Relaxed structures: Ga5AlP6

Shear strain was applied to Ga5AlP6 between [0001] and [1-100]. The strain is the decrease of the right angle between them, in hundredths of a radian. Indices refer to the conventional cell of the ordered crystal (P3m1). On the cubic axes of the simpler crystal in which Al and Ga aren't told apart, [0001] is of the type <111> and [1-100] is of the type <211>. Only the atoms relaxed in the strained cells.

Ga5AlP6 (P3m1), relaxed in PBEsol (VASP):
{"group": "P3m1", "cell": {"a": 3.849, "c": 18.84}, "sites": [["Al", "1a", 0, 0, 0.8333], ["Ga", "1a", 0, 0, 0.3333], ["Ga", "1b", "1/3", "2/3", 0.0006], ["Ga", "1b", "1/3", "2/3", 0.4997], ["Ga", "1c", "2/3", "1/3", 0.1669], ["Ga", "1c", "2/3", "1/3", 0.6661], ["P", "1a", 0, 0, 0.4582], ["P", "1a", 0, 0, 0.9588], ["P", "1b", "1/3", "2/3", 0.1254], ["P", "1b", "1/3", "2/3", 0.6246], ["P", "1c", "2/3", "1/3", 0.2918], ["P", "1c", "2/3", "1/3", 0.7913]]}

Ga5AlP6 (P3m1), +2.25% shear strain between [0001] and [1-100], relaxed in PBEsol (VASP):
{"group": "Cm", "cell": {"a": 6.667, "b": 3.849, "c": 18.841, "beta": 91.29}, "sites": [["Al", "2a", 0.3344, 0, 0.8333], ["Ga", "2a", 0.0001, 0, 0.0006], ["Ga", "2a", 0.0007, 0, 0.4997], ["Ga", "2a", 0.1672, 0.5, 0.1669], ["Ga", "2a", 0.1681, 0.5, 0.6661], ["Ga", "2a", 0.3339, 0, 0.3333], ["P", "2a", 0.1658, 0.5, 0.2918], ["P", "2a", 0.1662, 0.5, 0.7913], ["P", "2a", 0.3319, 0, 0.9588], ["P", "2a", 0.3326, 0, 0.4582], ["P", "2a", 0.4991, 0.5, 0.1254], ["P", "2a", 0.5, 0.5, 0.6246]]}

Ga5AlP6 (P3m1), +4.5% shear strain between [0001] and [1-100], relaxed in PBEsol (VASP):
{"group": "Cm", "cell": {"a": 6.668, "b": 3.849, "c": 18.845, "beta": 92.58}, "sites": [["Al", "2a", 0.3355, 0, 0.8333], ["Ga", "2a", 0, 0, 0.0006], ["Ga", "2a", 0.0016, 0, 0.4997], ["Ga", "2a", 0.1677, 0.5, 0.1669], ["Ga", "2a", 0.1697, 0.5, 0.6662], ["Ga", "2a", 0.3345, 0, 0.3333], ["P", "2a", 0, 0, 0.6246], ["P", "2a", 0.1649, 0.5, 0.2918], ["P", "2a", 0.1658, 0.5, 0.7913], ["P", "2a", 0.3303, 0, 0.9588], ["P", "2a", 0.332, 0, 0.4582], ["P", "2a", 0.4981, 0.5, 0.1254]]}

Ga5AlP6 (P3m1), +6.75% shear strain between [0001] and [1-100], relaxed in PBEsol (VASP):
{"group": "Cm", "cell": {"a": 6.671, "b": 3.849, "c": 18.851, "beta": 93.87}, "sites": [["Al", "2a", 0.3361, 0, 0.8334], ["Ga", "2a", 0.0029, 0, 0.4997], ["Ga", "2a", 0.1682, 0.5, 0.1669], ["Ga", "2a", 0.1715, 0.5, 0.6662], ["Ga", "2a", 0.3355, 0, 0.3333], ["Ga", "2a", 0.4991, 0.5, 0.0006], ["P", "2a", 0.0004, 0, 0.6246], ["P", "2a", 0.1645, 0.5, 0.2917], ["P", "2a", 0.165, 0.5, 0.7913], ["P", "2a", 0.3278, 0, 0.9587], ["P", "2a", 0.3318, 0, 0.4582], ["P", "2a", 0.4971, 0.5, 0.1254]]}
